Relaxed structures: CeNiSi2

Biaxial strain was applied to CeNiSi2 in the (001) plane. Positive strain is tensile. Indices refer to the conventional cell of the ordered crystal (Cmcm). The atoms and the rest of the lattice relaxed, so that the only stress is the imposed one.

CeNiSi2 (Cmcm), -1% biaxial strain in the (001) plane, relaxed in PBE (GPAW):
{"group": "Cmcm", "cell": {"a": 4.07, "b": 16.158, "c": 4.088}, "sites": [["Ce", "4c", 0, 0.1061, 0.75], ["Ni", "4c", 0, 0.3193, 0.75], ["Si", "4c", 0, 0.2497, 0.25], ["Si", "4c", 0, 0.4606, 0.75]]}

CeNiSi2 (Cmcm), -2% biaxial strain in the (001) plane, relaxed in PBE (GPAW):
{"group": "Cmcm", "cell": {"a": 4.029, "b": 15.995, "c": 4.116}, "sites": [["Ce", "4c", 0, 0.1062, 0.75], ["Ni", "4c", 0, 0.3193, 0.75], ["Si", "4c", 0, 0.2502, 0.25], ["Si", "4c", 0, 0.461, 0.75]]}

CeNiSi2 (Cmcm), -3% biaxial strain in the (001) plane, relaxed in PBE (GPAW):
{"group": "Cmcm", "cell": {"a": 3.988, "b": 15.832, "c": 4.144}, "sites": [["Ce", "4c", 0, 0.1062, 0.75], ["Ni", "4c", 0, 0.3192, 0.75], ["Si", "4c", 0, 0.2506, 0.25], ["Si", "4c", 0, 0.4614, 0.75]]}

CeNiSi2 (Cmcm), -3% biaxial strain in the (001) plane, other dimensions held, relaxed in PBE (GPAW):
{"group": "Cmcm", "cell": {"a": 3.988, "b": 15.832, "c": 4.06}, "sites": [["Ce", "4c", 0, 0.1058, 0.75], ["Ni", "4c", 0, 0.3197, 0.75], ["Si", "4c", 0, 0.2501, 0.25], ["Si", "4c", 0, 0.4612, 0.75]]}
